Computed properties of ScTi2B6 (P6/mmm)

ScTi2B6 was built from ScV2B6 (P6/mmm) by replacing V by Ti.

Our DFT code relaxed the cell in r2SCAN, with our DFT code's soft PAW datasets, plane waves to 500 eV, Gaussian smearing of 0.1 eV. A copy was also relaxed with PBEsol (our DFT code).

Computing times, on virtual CPUs of a shared Intel Xeon server
Method | k-points | One run
r2SCAN (our DFT code) | 7×7×10 | 37 s on 1 CPU
PBEsol (our DFT code) | 7×7×10 | 32 s on 1 CPU
r2SCAN-L (VASP) | 7×7×10 | not given
LAK (VASP) | 7×7×10 | not given
HSE06 (our DFT code) | 7×7×10 | 55 s on 4 CPUs
RPA@r2SCAN (VASP) | n/a | not given
PBEsol+DMFT (w2dynamics) | 18×12×12 | not given
One run is the wall time to compute the 9-atom cell from scratch, at fixed geometry with those k-points, plus any analysis of its bands, orbitals and charges, which differs between methods. The RPA's time for a cell covers about twenty starts of its program, on the primitive cell and several k-meshes, which count as one run. DMFT's k-points and times are for primitive cells, which can have fewer atoms, and one run covers its bands and all the iterations of its loop.

The resistivity is only the part that phonons cause in a perfect, ordered crystal, by the Boltzmann equation with harmonic phonons and no thermal expansion. In tests, half of 74 compounds measured 1.1 to 2 times r2SCAN's value, or 1.2 to 2.1 times PBEsol's, in part from their defects. A quarter measured more, carbides often several times as much, and a few about a third less than was computed. The mean over directions is the inverse of the mean conductivity, and is near a polycrystal's value.

data_ScTi2B6
_symmetry_space_group_name_H-M 'P6/mmm'
_symmetry_Int_Tables_number 191
_cell_length_a 5.303
_cell_length_b 5.303
_cell_length_c 3.321
_cell_angle_alpha 90
_cell_angle_beta 90
_cell_angle_gamma 120
loop_
_atom_site_label
_atom_site_fract_x
_atom_site_fract_y
_atom_site_fract_z
B1 0 0.3365 0.5
Sc1 0 0 0
Ti1 0.3333 0.6667 0

Formation energy (eV/atom): r2SCAN gives −1.040, PBEsol gives −1.042
Volume per atom (Å³): r2SCAN gives 8.98, PBEsol gives 8.81
Resistivity from phonons at 300 K (mean over directions), in μΩ cm: r2SCAN gives 6.69, PBEsol gives 6.16
Bulk modulus (GPa): PBEsol gives 242

It has no band gap in r2SCAN, and the states at the Fermi level are mainly Ti d, B p and Sc d. It has none in HSE06 either. Dynamical mean-field theory (PBEsol+DMFT in w2dynamics; U = 3.7 eV and J = 0.57 eV on Ti d) describes the paramagnet at 600 K. Such results depend on U and J. The paramagnet is a Fermi liquid. It has a mass enhancement of 1.1 and no large unscreened d moment.

At 0 K, r2SCAN finds no imaginary vibration in a supercell of 144 atoms. The RPA's numerical error is about 5 meV per atom in a crystal with a clear gap and 15 in one without, or at times three times that, so it doesn't resolve smaller differences. In RPA@r2SCAN (VASP), at the r2SCAN geometry, this crystal's formation energy from the elements is −0.987 eV/atom.